Relaxed structures from a DFT study of interstitial Pt in ZrO2 (P42/nmc)

They can include metastable forms and reference structures, such as a clean host or a free molecule. Learned potentials proposed many of the starting structures, and made any amorphous part.

A periodic cell (O40PtZr20, charge +4), relaxed in r2SCAN:
61
Lattice="3.6008 7.2017 -5.2272 3.6008 7.2017 5.2272 7.2017 -3.6008 -5.2272" pbc="T T T"
O 9.906 2.752 -8.102
O 8.088 4.477 -7.689
Zr 6.29 4.462 -6.568
Zr 9.898 4.461 -6.579
O 6.37 6.223 -5.583
O 6.249 2.686 -5.472
O 9.966 2.697 -5.48
O 9.839 6.326 -5.496
O 13.649 9.936 -5.5
O 8.043 0.978 -5.155
O 8.171 4.39 -5.167
O 4.497 4.411 -5.102
O 11.695 8.177 -5.09
O 4.802 8.083 -4.636
O 7.828 8.107 -4.62
Zr 7.995 -0.691 -4.05
Zr 8.208 6.07 -4.073
Zr 8.104 2.688 -3.981
Zr 4.392 6.069 -4.011
Zr 11.702 6.443 -3.875
Zr 11.679 9.89 -3.91
Zr 4.55 2.693 -3.833
Pt 6.309 8.09 -3.294
O 6.309 6.105 -3.073
O 6.293 10.074 -3.041
O 6.345 -0.976 -2.861
O 2.686 2.659 -2.873
O 9.849 6.386 -2.863
O 9.873 9.84 -2.865
O 6.364 2.707 -2.844
O 9.854 2.696 -2.844
O 8.128 0.886 -2.516
O 4.497 4.477 -2.463
O 8.087 4.511 -2.528
O 8.11 11.731 -2.469
O 11.7 8.126 -2.447
O 4.563 0.979 -2.16
O 4.734 8.035 -2.071
O 7.866 8.139 -2.052
Zr 6.424 0.88 -1.392
Zr 9.784 4.509 -1.4
Zr 2.707 0.894 -1.329
Zr 6.29 4.442 -1.336
Zr 2.708 4.511 -1.348
Zr 9.891 8.117 -1.344
Zr 6.324 11.749 -1.324
Zr 6.299 8.105 -0.658
O 6.177 2.659 -0.257
O 2.7 2.772 -0.322
O 9.962 6.258 -0.258
O 6.386 6.172 -0.18
O 6.25 10.026 -0.151
O 8.115 4.402 0.127
O 4.53 4.596 0.12
O 4.48 8.147 0.47
O 8.124 8.051 0.479
Zr 4.585 2.933 1.199
Zr 8.1 6.136 1.323
Zr 4.452 6.3 1.381
O 6.315 6.39 2.325
O 4.447 8.089 3.057

A periodic cell (O40PtZr20, charge +2), relaxed in r2SCAN:
61
Lattice="3.6008 7.2017 -5.2272 3.6008 7.2017 5.2272 7.2017 -3.6008 -5.2272" pbc="T T T"
O 9.914 2.746 -8.109
O 8.156 4.584 -7.598
Zr 9.969 4.463 -6.569
Zr 6.334 4.498 -6.55
O 6.231 6.298 -5.595
O 9.986 2.685 -5.512
O 9.856 6.279 -5.463
O 13.462 9.833 -5.526
O 6.293 2.725 -5.388
O 8.101 0.976 -5.096
O 8.152 4.403 -5.095
O 4.479 4.463 -5.08
O 11.613 8.115 -5.041
O 7.918 8.079 -4.593
Zr 8.005 -0.798 -4.107
Zr 4.39 6.215 -4.069
Zr 8.227 6.068 -4.003
Zr 11.773 9.87 -3.974
Zr 8.101 2.682 -3.912
Zr 4.57 2.784 -3.87
Zr 11.714 6.355 -3.882
Zr 8.298 10.015 -3.841
Pt 6.295 8.035 -3.36
O 6.299 6.051 -3.109
O 6.268 10.043 -3.116
O 2.73 2.658 -2.91
O 9.908 2.68 -2.879
O 6.382 -0.942 -2.843
O 6.334 2.676 -2.798
O 9.849 6.395 -2.826
O 10.056 9.985 -2.825
O 8.122 0.907 -2.476
O 11.756 8.094 -2.456
O 4.503 4.471 -2.419
O 8.105 4.479 -2.433
O 8.129 11.689 -2.42
O 4.695 8.002 -2.205
O 4.55 0.833 -2.104
O 8.152 8.626 -1.913
Zr 2.67 0.887 -1.404
Zr 6.319 11.713 -1.389
Zr 6.422 0.854 -1.347
Zr 6.293 4.424 -1.311
Zr 2.73 4.464 -1.329
Zr 9.888 4.545 -1.297
Zr 10.003 8.182 -1.327
Zr 6.412 8.142 -0.808
O 2.493 2.663 -0.4
O 6.321 6.196 -0.268
O 6.203 2.648 -0.209
O 9.796 6.409 -0.248
O 6.189 10.032 -0.204
O 4.465 4.467 0.193
O 8.114 4.452 0.207
O 0.56 0.901 0.27
O 4.515 8.116 0.343
O 7.95 8.104 0.601
Zr 4.465 6.265 1.28
Zr 8.134 6.191 1.382
O 6.28 6.309 2.303
O 4.442 8.149 2.87

A periodic cell (O40PtZr20), relaxed in r2SCAN:
61
Lattice="3.6008 7.2017 -5.2272 3.6008 7.2017 5.2272 7.2017 -3.6008 -5.2272" pbc="T T T"
O 9.746 2.644 -7.979
O 8.066 4.463 -7.67
Zr 6.349 4.404 -6.529
Zr 9.829 4.463 -6.529
O 6.795 6.209 -5.833
O 6.323 2.623 -5.47
O 10.004 2.694 -5.42
O 9.888 6.225 -5.396
O 13.41 9.82 -5.419
O 4.586 4.547 -5.055
O 8.17 4.351 -4.994
O 8.238 0.861 -4.899
O 8.11 8.068 -4.852
O 11.578 8.066 -4.888
O 7.555 -2.704 -4.607
Pt 5.927 8.051 -4.525
Zr 4.551 2.726 -3.964
Zr 11.629 9.911 -3.954
Zr 8.099 9.994 -3.981
Zr 8.068 6.146 -3.943
Zr 7.983 -0.788 -3.757
Zr 8.108 2.663 -3.843
Zr 4.312 6.143 -3.773
Zr 11.606 6.311 -3.845
O 2.695 2.571 -3.034
O 6.257 5.884 -3.025
O 6.308 2.848 -2.902
O 9.87 9.813 -2.859
O 6.3 10.17 -2.897
O 9.915 2.644 -2.814
O 9.821 6.279 -2.8
O 6.249 -0.971 -2.726
O 4.694 0.96 -2.483
O 8.157 4.428 -2.354
O 4.367 4.457 -2.393
O 7.968 8.068 -2.361
O 8.206 11.772 -2.4
O 8.02 0.926 -2.279
O 11.653 7.949 -2.275
O 4.504 7.972 -2.183
Zr 2.835 0.907 -1.697
Zr 6.259 4.495 -1.372
Zr 9.758 8.071 -1.376
Zr 6.395 11.725 -1.361
Zr 2.62 4.533 -1.255
Zr 6.303 0.83 -1.17
Zr 9.857 4.491 -1.223
Zr 6.28 8.168 -1.19
O 3.145 2.762 -0.521
O 6.426 6.317 -0.409
O 6.281 2.676 -0.26
O 6.341 9.993 -0.299
O 9.844 6.37 -0.197
O 8.084 4.48 0.224
O 4.67 4.585 0.247
O 8.069 8.139 0.224
O 4.591 8.129 0.369
Zr 8.129 6.299 1.228
Zr 4.462 6.314 1.3
O 6.332 6.482 2.143
O 4.445 8.105 3.012

A periodic cell (O40PtZr20, charge +1, atomic moments summing to 0.9 μB), relaxed in r2SCAN:
61
Lattice="3.6008 7.2017 -5.2272 3.6008 7.2017 5.2272 7.2017 -3.6008 -5.2272" pbc="T T T"
O 9.888 2.798 -8.15
O 8.13 4.617 -7.601
Zr 9.966 4.449 -6.592
Zr 6.354 4.445 -6.531
O 10.049 2.661 -5.576
O 6.397 6.279 -5.626
O 9.873 6.231 -5.457
O 13.444 9.873 -5.539
O 6.304 2.705 -5.363
O 8.203 4.317 -5.1
O 4.493 4.494 -5.092
O 8.124 0.914 -5.016
O 11.543 8.12 -4.94
O 8.193 8.042 -4.571
Zr 8.063 -0.863 -3.995
Zr 8.205 6.004 -4.026
Zr 4.384 6.241 -4.044
Zr 11.733 9.921 -3.993
Zr 4.491 2.799 -3.882
Zr 11.66 6.353 -3.877
Zr 8.033 2.632 -3.841
Zr 8.258 10.011 -3.841
Pt 6.427 7.939 -3.468
O 6.266 5.82 -3.138
O 6.271 10.189 -2.994
O 2.674 2.593 -2.88
O 9.905 2.579 -2.947
O 6.378 -0.951 -2.835
O 6.249 2.698 -2.795
O 9.808 6.385 -2.782
O 10.054 9.978 -2.816
O 8.046 0.954 -2.355
O 8.136 4.403 -2.421
O 4.4 4.454 -2.421
O 11.745 8.072 -2.382
O 8.196 11.735 -2.419
O 4.684 8.034 -2.343
O 4.515 0.806 -2.132
O 8.15 8.703 -1.924
Zr 2.601 0.866 -1.438
Zr 6.358 11.737 -1.428
Zr 2.701 4.427 -1.274
Zr 6.247 4.475 -1.348
Zr 9.853 4.594 -1.266
Zr 9.977 8.169 -1.297
Zr 6.335 0.878 -1.238
Zr 6.37 8.215 -0.906
O 6.303 6.272 -0.362
O 2.662 2.626 -0.314
O 6.243 2.703 -0.213
O 9.818 6.403 -0.204
O 6.192 10.074 -0.16
O 0.672 0.906 0.19
O 4.521 4.483 0.187
O 8.099 4.516 0.215
O 4.508 8.141 0.278
O 7.952 8.135 0.528
Zr 4.461 6.286 1.234
Zr 8.134 6.264 1.396
O 6.264 6.408 2.24
O 4.377 8.119 2.827

A periodic cell (O40PtZr20, charge +3, atomic moments summing to 0.9 μB), relaxed in r2SCAN:
61
Lattice="3.6008 7.2017 -5.2272 3.6008 7.2017 5.2272 7.2017 -3.6008 -5.2272" pbc="T T T"
O 9.878 2.707 -8.097
O 8.073 4.475 -7.681
Zr 9.855 4.445 -6.578
Zr 6.282 4.48 -6.557
O 6.366 6.259 -5.574
O 6.245 2.683 -5.485
O 9.942 2.697 -5.46
O 9.91 6.259 -5.489
O 13.617 9.929 -5.483
O 8.054 0.966 -5.104
O 4.498 4.436 -5.081
O 8.123 4.409 -5.124
O 11.673 8.161 -5.043
O 8.138 8.098 -4.836
O 4.752 8.1 -4.651
Zr 8.218 6.125 -4.074
Zr 7.975 -0.704 -3.996
Zr 8.097 2.695 -3.954
Zr 4.389 6.101 -3.982
Zr 8.198 10.071 -4.047
Zr 4.541 2.688 -3.862
Zr 11.706 6.424 -3.872
Zr 11.676 9.905 -3.926
Pt 6.338 8.105 -3.347
O 6.322 6.109 -3.069
O 6.297 10.098 -3.055
O 6.304 -0.952 -2.852
O 2.695 2.669 -2.879
O 6.338 2.722 -2.855
O 9.864 6.363 -2.854
O 9.883 9.844 -2.874
O 9.855 2.679 -2.838
O 8.104 4.506 -2.496
O 8.084 0.885 -2.443
O 4.492 4.492 -2.446
O 11.695 8.107 -2.412
O 8.109 11.721 -2.446
O 4.55 0.953 -2.269
O 7.907 8.143 -2.125
O 4.589 8.005 -2.041
Zr 6.302 4.471 -1.361
Zr 9.798 4.515 -1.369
Zr 2.721 0.9 -1.342
Zr 6.343 0.876 -1.318
Zr 2.708 4.507 -1.329
Zr 9.894 8.117 -1.343
Zr 6.31 11.751 -1.333
Zr 6.259 8.102 -0.754
O 2.732 2.74 -0.331
O 6.258 2.721 -0.271
O 6.36 6.188 -0.191
O 9.961 6.279 -0.249
O 6.248 10.015 -0.183
O 4.516 4.571 0.137
O 8.14 4.448 0.155
O 8.089 8.064 0.414
O 4.556 8.122 0.52
Zr 8.086 6.187 1.327
Zr 4.46 6.273 1.379
O 6.307 6.354 2.34
O 4.456 8.077 3.076

A periodic cell (O40PtZr20, charge +5, atomic moments summing to 0.9 μB), relaxed in r2SCAN:
61
Lattice="3.6008 7.2017 -5.2272 3.6008 7.2017 5.2272 7.2017 -3.6008 -5.2272" pbc="T T T"
O 9.79 2.736 -8.03
O 8.031 4.485 -7.692
Zr 6.245 4.335 -6.558
Zr 9.848 4.477 -6.571
O 6.406 6.275 -5.943
O 9.864 6.338 -5.476
O 13.608 9.935 -5.454
O 6.237 2.655 -5.414
O 9.962 2.735 -5.423
O 8.041 1 -5.12
O 8.147 4.43 -5.147
O 4.526 4.469 -5.09
O 11.702 8.17 -5.076
O 4.807 8.073 -4.708
O 7.809 8.107 -4.705
Zr 8.046 -0.682 -4.035
Zr 8.112 2.731 -3.952
Zr 8.349 6.125 -4.026
Zr 4.249 6.121 -3.946
Zr 11.762 6.435 -3.856
Zr 11.581 9.88 -3.89
Zr 4.581 2.715 -3.83
O 6.308 6.015 -3.563
Pt 6.304 7.969 -3.378
O 6.29 9.919 -2.88
O 6.389 -1.028 -2.825
O 2.722 2.719 -2.811
O 6.388 2.746 -2.792
O 9.85 2.748 -2.805
O 9.944 6.34 -2.813
O 9.782 9.803 -2.806
O 8.152 0.88 -2.509
O 8.087 4.595 -2.477
O 8.084 11.742 -2.48
O 4.5 4.542 -2.431
O 11.674 8.125 -2.419
O 4.6 1.017 -2.208
O 4.746 7.721 -2.142
O 7.868 7.816 -2.142
Zr 6.436 0.893 -1.386
Zr 2.723 1.05 -1.376
Zr 9.803 4.51 -1.378
Zr 6.293 4.433 -1.297
Zr 2.697 4.582 -1.318
Zr 9.877 8.068 -1.308
Zr 6.333 11.756 -1.281
Zr 6.313 8.118 -0.721
O 6.172 2.666 -0.2
O 2.687 2.842 -0.224
O 6.396 6.202 -0.186
O 9.967 6.254 -0.199
O 6.31 10.025 -0.102
O 4.532 4.618 0.143
O 8.105 4.4 0.151
O 8.122 8.074 0.431
O 4.513 8.176 0.41
Zr 4.506 2.953 1.201
Zr 8.134 6.148 1.309
Zr 4.437 6.357 1.384
O 6.329 6.473 2.302
O 4.465 8.121 3.013

A periodic cell (O40PtZr20), relaxed in r2SCAN:
61
Lattice="3.6008 7.2017 -5.2272 3.6008 7.2017 5.2272 7.2017 -3.6008 -5.2272" pbc="T T T"
O 9.848 1.951 -8.593
O 8.285 4.399 -7.742
Zr 6.387 4.464 -6.572
Zr 9.835 4.883 -6.426
O 9.711 2.804 -5.952
O 13.71 9.864 -5.748
O 6.544 2.66 -5.627
O 6.304 6.237 -5.429
O 9.739 6.586 -5.34
O 11.722 8.11 -5.161
O 8.161 0.867 -5.047
O 4.671 4.284 -5.042
O 8.135 4.602 -5.042
O 4.661 8.111 -4.679
O 7.829 8.161 -4.722
Zr 4.444 6.158 -4.262
Zr 8.109 2.706 -4.089
Zr 8.126 10.041 -3.986
Zr 11.644 6.418 -3.939
Zr 11.629 9.834 -3.939
Zr 8.237 -0.868 -3.826
Zr 8.031 6.356 -3.845
Zr 4.406 2.599 -3.741
O 9.894 2.969 -3.162
O 6.407 2.511 -3.009
O 9.902 6.128 -2.856
O 9.859 10.003 -2.9
O 6.27 -0.716 -2.825
O 2.528 2.611 -2.753
O 6.036 6.358 -2.746
O 6.539 9.926 -2.731
O 8.308 0.966 -2.479
O 11.524 8.056 -2.451
O 7.931 4.574 -2.434
O 8.139 11.892 -2.33
O 4.505 1.073 -2.155
O 4.558 3.959 -2.211
O 8.127 7.862 -2.202
O 4.567 8.942 -1.947
Pt 4.269 6.528 -1.708
Zr 6.472 1.016 -1.478
Zr 9.797 4.46 -1.484
Zr 2.611 4.422 -1.423
Zr 6.383 11.553 -1.277
Zr 6.248 4.543 -1.226
Zr 9.902 7.995 -1.194
Zr 6.379 8.16 -1.175
Zr 2.747 0.934 -1.124
O 6.26 2.69 -0.251
O 9.965 6.185 -0.211
O 2.711 2.774 -0.149
O 6.476 6.318 -0.091
O 6.352 9.886 -0.046
O 8.167 4.375 0.131
O 4.503 4.644 0.318
O 8.222 8.077 0.359
O 4.379 8.163 0.466
Zr 8.193 6.146 1.237
Zr 4.676 6.396 1.516
O 6.519 6.263 2.463
O 4.561 7.879 3.122

A periodic cell (O96PtZr48, charge +4), relaxed in r2SCAN:
145
Lattice="0 -7.2017 10.4544 7.2017 -10.8025 0 7.2017 10.8025 0" pbc="T T T"
O 4.598 -6.388 0.226
O 8.11 -6.16 0.177
O 4.499 -2.845 0.168
O 8.039 0.906 0.2
O 11.771 0.9 0.199
O 8.018 4.419 0.225
O 4.51 4.653 0.174
O 8.132 7.978 0.176
O 7.998 -2.614 0.275
O 11.815 -2.617 0.278
O 1.198 0.901 0.558
O 4.231 0.912 0.568
Zr 7.999 -7.848 1.206
Zr 4.607 -1.151 1.195
Zr 0.787 -1.141 1.22
Zr 4.615 2.963 1.206
Zr 4.515 -4.617 1.283
Zr 8.101 -4.386 1.299
Zr 11.709 -4.383 1.308
Zr 8.106 -0.856 1.324
Zr 11.687 -0.861 1.327
Zr 8.111 2.667 1.314
Zr 11.701 2.66 1.314
Zr 8.093 6.194 1.278
Pt 2.71 0.905 1.893
O 9.908 -7.914 2.145
O 2.704 -1.079 2.14
O 6.329 -8.175 2.333
O 2.704 -4.546 2.327
O 6.3 -4.506 2.335
O 6.273 -0.829 2.342
O 13.523 -0.838 2.349
O 6.284 2.64 2.334
O 9.905 2.669 2.329
O 6.31 6.304 2.337
O 9.903 -4.455 2.373
O 9.899 -0.875 2.363
O 4.516 -6.35 2.85
O 8.106 -6.305 2.821
O 0.903 -2.701 2.818
O 4.501 -2.705 2.81
O 8.094 0.904 2.847
O 11.711 0.9 2.847
O 4.505 4.506 2.82
O 8.089 -2.656 2.859
O 11.713 -2.658 2.865
O 8.095 4.458 2.851
O 8.336 -9.916 3.119
O 4.272 0.905 3.133
Zr 6.289 -9.903 3.925
Zr 2.705 -6.339 3.891
Zr 6.321 -6.294 3.931
Zr 9.907 -6.207 3.919
Zr 2.702 -2.808 3.904
Zr 6.284 -2.705 3.923
Zr 9.899 -2.656 3.903
Zr 13.519 -2.706 3.932
Zr 6.315 0.896 3.921
Zr 9.902 0.904 3.899
Zr 6.291 4.503 3.934
Zr 2.702 0.88 4.542
O 6.391 -8.113 4.946
O 2.703 -4.554 4.926
O 6.326 -4.497 4.938
O 13.487 -4.501 4.941
O 6.211 2.685 4.945
O 9.905 2.677 4.936
O 6.382 -11.694 4.963
O 9.906 -7.979 5.043
O 9.904 -4.451 4.962
O 6.232 -0.893 4.96
O 9.908 -0.863 4.97
O 2.701 -1.057 5.053
O 4.577 -9.897 5.416
O 11.713 -6.252 5.45
O 8.096 -6.248 5.447
O 4.532 -2.766 5.445
O 8.037 0.904 5.417
O 4.544 -6.328 5.481
O 0.875 -2.763 5.451
O 8.092 -2.659 5.453
O 11.723 -2.663 5.454
O 8.065 4.474 5.482
O 8.148 -9.912 5.682
O 4.455 0.883 5.687
Zr 4.509 -8.124 6.516
Zr 0.894 -4.537 6.529
Zr 4.518 -4.54 6.531
Zr 11.698 -4.451 6.495
Zr 8.115 -4.447 6.495
Zr 8.109 -0.878 6.511
Zr 11.701 -0.88 6.51
Zr 8.109 2.68 6.516
Zr 8.083 -11.814 6.58
Zr 8.095 -8.011 6.556
Zr 11.718 -8.02 6.563
Zr 4.529 -1.021 6.572
O 2.706 -8.036 7.492
O 2.707 -4.537 7.496
O 9.906 -0.896 7.549
O 6.283 -11.723 7.589
O 9.914 -11.689 7.608
O 6.307 -8.052 7.569
O 9.901 -8.118 7.61
O 6.336 -4.52 7.558
O 9.906 -4.492 7.562
O 13.479 -4.522 7.559
O 6.324 -0.913 7.589
O 6.311 2.757 7.568
O 4.5 -9.884 8.021
O 8.146 -6.305 8.047
O 11.666 -6.309 8.047
O 8.115 0.921 8.026
O 8.106 -13.508 8.053
O 4.51 -2.708 8.052
O 8.114 -2.7 8.067
O 11.698 -2.703 8.069
O 8.091 -9.908 8.174
O 0.889 -6.274 8.179
O 4.528 -6.273 8.174
O 4.525 0.923 8.178
Zr 6.293 -13.479 9.104
Zr 2.708 -9.976 9.096
Zr 6.295 -9.925 9.109
Zr 9.908 -9.854 9.124
Zr 2.709 -6.291 9.094
Zr 6.387 -6.292 9.054
Zr 9.907 -6.311 9.147
Zr 13.429 -6.295 9.051
Zr 9.905 -2.755 9.095
Zr 6.319 -2.673 9.105
Zr 2.706 -2.608 9.123
Zr 6.321 0.887 9.112
O 2.745 -8.169 10.048
O 2.711 -4.418 10.061
O 6.484 -15.338 10.155
O 6.303 -11.707 10.167
O 9.905 -11.602 10.23
O 6.127 -8.058 10.156
O 9.907 -8.071 10.239
O 13.693 -8.054 10.161
O 6.13 -4.53 10.152
O 9.907 -4.526 10.199
O 9.906 -1.001 10.17
O 6.329 -0.896 10.167

A periodic cell (O96PtZr48, charge +2), relaxed in r2SCAN:
145
Lattice="0 -7.2017 10.4544 7.2017 -10.8025 0 7.2017 10.8025 0" pbc="T T T"
O 7.986 -6.183 0.204
O 4.415 -2.756 0.203
O 8.044 0.899 0.23
O 7.996 7.984 0.187
O 7.708 -9.92 0.313
O 4.444 -6.301 0.261
O 11.621 -2.725 0.323
O 7.98 -2.628 0.31
O 11.702 0.894 0.255
O 8.016 4.441 0.262
O 4.345 4.473 0.279
O 4.168 0.901 0.556
Zr 7.969 -7.965 1.126
Zr 0.718 -1.049 1.15
Zr 4.527 -4.55 1.304
Zr 11.685 -4.514 1.312
Zr 8.092 -4.425 1.321
Zr 4.615 -1.087 1.269
Zr 11.689 -0.916 1.306
Zr 8.197 2.673 1.307
Zr 11.734 2.69 1.295
Zr 8.105 6.23 1.332
Zr 8.133 -0.864 1.358
Zr 4.68 2.814 1.439
Pt 2.597 0.808 1.86
O 9.827 -7.992 2.127
O 2.647 -1.185 2.085
O 2.738 -4.434 2.325
O 9.943 2.725 2.349
O 6.27 6.236 2.349
O 6.321 -8.171 2.353
O 6.299 -4.453 2.36
O 9.884 -4.48 2.382
O 9.909 -0.891 2.385
O 13.481 -0.88 2.367
O 6.292 -0.776 2.373
O 6.455 2.852 2.396
O 8.091 -6.277 2.842
O 0.854 -2.754 2.834
O 4.553 -6.293 2.872
O 11.71 -2.693 2.895
O 4.543 -2.625 2.872
O 8.1 -2.638 2.901
O 8.154 0.938 2.854
O 11.718 0.905 2.869
O 4.485 4.458 2.912
O 8.184 4.603 2.893
O 8.277 -10.016 3.118
O 4.602 1.34 3.211
Zr 6.305 -9.888 3.899
Zr 2.754 -6.288 3.922
Zr 9.864 -6.188 3.919
Zr 2.671 -2.736 3.875
Zr 13.503 -2.66 3.927
Zr 9.913 -2.643 3.93
Zr 9.943 0.933 3.931
Zr 6.351 4.551 3.948
Zr 6.339 -6.286 3.955
Zr 6.303 -2.675 3.974
Zr 6.405 0.948 3.985
Zr 2.844 0.979 4.397
O 2.787 -4.489 4.925
O 9.971 2.724 4.94
O 6.39 -11.667 4.977
O 6.413 -8.117 4.958
O 6.358 -4.48 4.968
O 9.912 -4.452 4.98
O 13.565 -4.439 4.968
O 2.838 -0.957 4.961
O 9.94 -0.858 4.982
O 6.309 -0.848 5.001
O 6.343 2.748 5.032
O 9.94 -7.931 5.064
O 4.572 -9.882 5.453
O 4.583 -6.302 5.519
O 8.105 -6.248 5.482
O 11.794 -6.214 5.498
O 0.978 -2.681 5.45
O 4.607 -2.717 5.513
O 8.123 -2.653 5.503
O 11.734 -2.653 5.487
O 8.145 0.938 5.472
O 8.137 4.533 5.475
O 8.27 -9.879 5.662
O 4.489 0.94 5.72
Zr 4.505 -8.106 6.53
Zr 0.884 -4.472 6.52
Zr 4.518 -4.491 6.535
Zr 8.123 -4.443 6.535
Zr 11.719 -4.439 6.545
Zr 8.094 -0.851 6.536
Zr 11.688 -0.863 6.533
Zr 8.068 2.747 6.54
Zr 8.09 -11.731 6.566
Zr 8.127 -8.033 6.575
Zr 11.735 -7.957 6.592
Zr 4.509 -0.951 6.604
O 2.704 -8.048 7.497
O 2.707 -4.513 7.498
O 6.291 -11.661 7.585
O 9.889 -11.726 7.597
O 6.319 -8.052 7.582
O 9.933 -8.113 7.643
O 6.327 -4.525 7.606
O 9.92 -4.466 7.579
O 13.499 -4.486 7.58
O 6.325 -0.944 7.613
O 9.894 -0.883 7.573
O 6.295 2.725 7.63
O 8.07 -13.485 8.054
O 4.478 -9.865 8.065
O 0.863 -6.297 8.076
O 8.154 -6.297 8.078
O 11.682 -6.283 8.1
O 4.49 -2.719 8.119
O 8.092 -2.724 8.12
O 11.687 -2.654 8.088
O 8.076 0.905 8.051
O 8.086 -9.882 8.184
O 4.511 -6.287 8.204
O 4.49 0.812 8.203
Zr 6.281 -13.439 9.113
Zr 2.663 -9.944 9.11
Zr 6.283 -9.889 9.127
Zr 2.668 -6.307 9.054
Zr 6.386 -6.295 9.08
Zr 2.669 -2.68 9.139
Zr 9.899 -2.716 9.137
Zr 6.289 0.806 9.135
Zr 9.906 -9.895 9.173
Zr 9.935 -6.324 9.169
Zr 13.5 -6.316 9.164
Zr 6.296 -2.748 9.158
O 2.475 -8.114 10.031
O 2.347 -4.516 10.008
O 6.218 -15.226 10.158
O 6.221 -11.662 10.184
O 9.808 -11.684 10.212
O 13.406 -8.199 10.182
O 9.874 -8.091 10.249
O 6.112 -8.048 10.182
O 6.12 -4.574 10.238
O 9.885 -4.517 10.198
O 6.185 -0.975 10.205
O 9.813 -0.935 10.176

A periodic cell (O96PtZr48), relaxed in r2SCAN:
145
Lattice="0 -7.2017 10.4544 7.2017 -10.8025 0 7.2017 10.8025 0" pbc="T T T"
O 8.222 8.168 0.246
O 8.233 -6.358 0.272
O 4.483 -6.289 0.262
O 4.655 -2.821 0.266
O 8.119 -2.693 0.306
O 11.674 -2.699 0.311
O 8.109 0.903 0.274
O 11.696 0.906 0.273
O 8.102 4.5 0.269
O 4.674 4.621 0.298
O 4.512 0.906 0.433
O 7.56 -9.895 0.625
Pt 2.336 0.891 0.699
Zr 8.092 -4.504 1.301
Zr 4.501 -1.024 1.28
Zr 8.072 -0.898 1.327
Zr 11.644 -0.887 1.309
Zr 8.065 2.709 1.311
Zr 11.657 2.712 1.302
Zr 4.495 2.825 1.294
Zr 8.084 6.311 1.277
Zr 4.485 -4.543 1.351
Zr 11.683 -4.454 1.373
Zr 7.973 -7.957 1.489
Zr 0.749 -1.037 1.479
O 6.305 -4.554 2.349
O 2.667 -4.468 2.324
O 2.694 -1.192 2.307
O 9.868 2.701 2.311
O 9.904 -7.881 2.394
O 9.874 -4.544 2.379
O 6.286 -0.913 2.367
O 9.873 -0.902 2.366
O 6.277 2.697 2.363
O 6.305 6.326 2.353
O 6.2 -8.075 2.462
O 13.381 -0.925 2.469
O 4.453 -6.28 2.863
O 8.047 -6.301 2.937
O 4.535 -2.764 2.885
O 0.818 -2.707 2.912
O 8.089 -2.716 2.888
O 11.656 -2.744 2.921
O 8.063 0.901 2.873
O 11.668 0.912 2.868
O 8.079 4.509 2.866
O 4.527 4.552 2.922
O 4.431 0.869 2.964
O 8.109 -9.936 3.053
Zr 2.667 -6.289 3.915
Zr 6.232 -6.282 3.946
Zr 9.904 -6.28 3.938
Zr 2.695 -2.687 3.904
Zr 6.295 -2.667 3.921
Zr 9.865 -2.688 3.945
Zr 6.25 0.909 3.915
Zr 9.864 0.906 3.899
Zr 6.312 4.512 3.934
Zr 6.242 -9.909 3.96
Zr 13.44 -2.696 3.98
Zr 2.702 0.941 4.037
O 2.706 -4.499 4.899
O 9.894 2.698 4.883
O 6.324 -11.694 5.018
O 6.318 -8.094 5.008
O 9.897 -8.071 5.021
O 6.291 -4.475 4.97
O 9.906 -4.467 4.992
O 13.515 -4.505 4.99
O 2.699 -0.886 4.972
O 6.289 -0.883 4.967
O 9.922 -0.89 4.97
O 6.314 2.709 4.972
O 4.519 -6.295 5.445
O 4.529 -9.901 5.468
O 8.099 -6.274 5.527
O 11.692 -6.288 5.522
O 0.916 -2.689 5.496
O 4.493 -2.671 5.47
O 8.104 -2.677 5.495
O 11.734 -2.696 5.517
O 8.107 0.9 5.474
O 8.112 4.51 5.507
O 8.124 -9.882 5.596
O 4.501 0.93 5.556
Zr 4.61 -8.105 6.494
Zr 0.89 -4.473 6.512
Zr 4.597 -4.469 6.474
Zr 8.138 -4.472 6.541
Zr 8.133 -0.888 6.536
Zr 11.741 -0.882 6.55
Zr 8.088 2.686 6.493
Zr 8.132 -11.692 6.557
Zr 8.129 -8.078 6.569
Zr 11.714 -8.074 6.581
Zr 11.714 -4.492 6.559
Zr 4.53 -0.899 6.55
O 2.747 -7.988 7.402
O 2.752 -4.56 7.423
O 6.335 -11.717 7.597
O 9.934 -11.688 7.591
O 6.353 -8.175 7.611
O 9.917 -8.082 7.623
O 9.916 -4.492 7.595
O 13.512 -4.489 7.593
O 6.358 -4.379 7.572
O 9.929 -0.876 7.568
O 6.341 -0.848 7.567
O 6.32 2.737 7.588
O 4.722 -6.277 7.974
O 8.149 -13.542 8.097
O 4.545 -9.935 8.056
O 8.111 -6.283 8.12
O 11.713 -6.286 8.136
O 11.719 -2.685 8.111
O 4.544 -2.634 8.076
O 8.144 -2.637 8.114
O 4.525 0.921 8.147
O 8.157 0.976 8.075
O 8.144 -9.938 8.173
O 0.894 -6.272 8.197
Zr 2.86 -6.288 8.752
Zr 6.326 -13.511 9.124
Zr 2.751 -9.951 9.118
Zr 6.329 -2.675 9.15
Zr 2.746 -2.64 9.127
Zr 6.348 0.924 9.12
Zr 6.324 -9.932 9.157
Zr 9.931 -9.899 9.189
Zr 6.384 -6.309 9.197
Zr 9.923 -6.297 9.167
Zr 13.499 -6.296 9.217
Zr 9.926 -2.696 9.159
O 3.221 -8.172 9.881
O 3.202 -4.41 9.911
O 6.254 -15.239 10.214
O 6.442 -11.763 10.185
O 9.922 -11.696 10.225
O 13.45 -8.154 10.22
O 6.324 -8.101 10.207
O 9.909 -8.086 10.216
O 6.32 -4.502 10.189
O 9.908 -4.496 10.185
O 9.91 -0.905 10.19
O 6.429 -0.828 10.167
